Computed properties of BaSrZrTiO6 (I-4)

BaSrZrTiO6 was built from BaSrZr2O6 (I-42m; itself made from SrZrO3 by substitution) by replacing 50% of the Zr by Ti in an ordered pattern.

VASP relaxed the cell in PBEsol, with PBE PAW potentials (O, Ti_sv, Sr_sv, Zr_sv, Ba_sv), a 520 eV cutoff, Gaussian smearing of 0.02 eV. That geometry also served for r2SCAN+rVV10 (VASP). A copy was also relaxed with the machine-learned potential SevenNet-0.

Computing times, on virtual CPUs of a shared server
Method | k-points | One run
PBEsol (VASP) | 6×6×6 | 3.2 min on 1 CPU
r2SCAN+rVV10 (VASP) | 6×6×6 | 4.3 min on 2 CPUs
SevenNet-0 | n/a | under 1 s on 1 CPU
One run is the wall time to compute the 10-atom cell from scratch, at fixed geometry with those k-points, plus any analysis of its bands, orbitals and charges, which differs between methods.

The crystal is tetragonal (I-4). Its primitive cell in extended XYZ format, in Å:
10
Lattice="-2.8543 2.8543 4.0617 2.8543 -2.8543 4.0617 2.8543 2.8543 -4.0617" pbc="T T T"
O 1.331 1.247 6.155
O -1.247 1.331 1.968
O 4.101 1.523 -2.094
O 1.523 1.607 2.094
O 0 2.854 4.004
O 0 2.854 0.058
Sr 0 0 0
Ti 0 2.854 2.031
Zr 2.854 0 2.031
Ba 0 0 4.062

Property | Method and value
Band gap (eV) | PBEsol gives 2.47, r2SCAN+rVV10 gives 2.94
Formation energy (eV/atom) | PBEsol gives −3.313, SevenNet-0 gives −3.198
Volume per atom (Å³) | PBEsol gives 13.24, SevenNet-0 gives 13.80
Harmonic-mean electron mass (m_e) | PBEsol gives 0.658
Mean electronic permittivity | PBEsol gives 5.54

In PBEsol the gap is direct; the valence edge is mainly O p; the conduction edge is mainly Ti d and Zr d.

A sample of this composition has been made, with a cell that fits Pm-3m (Rout, 2006).

At 0 K, PBEsol finds no imaginary vibration at the zone centre, though SevenNet-0 finds it unstable, with imaginary vibration at the zone centre (down to 29i cm⁻¹).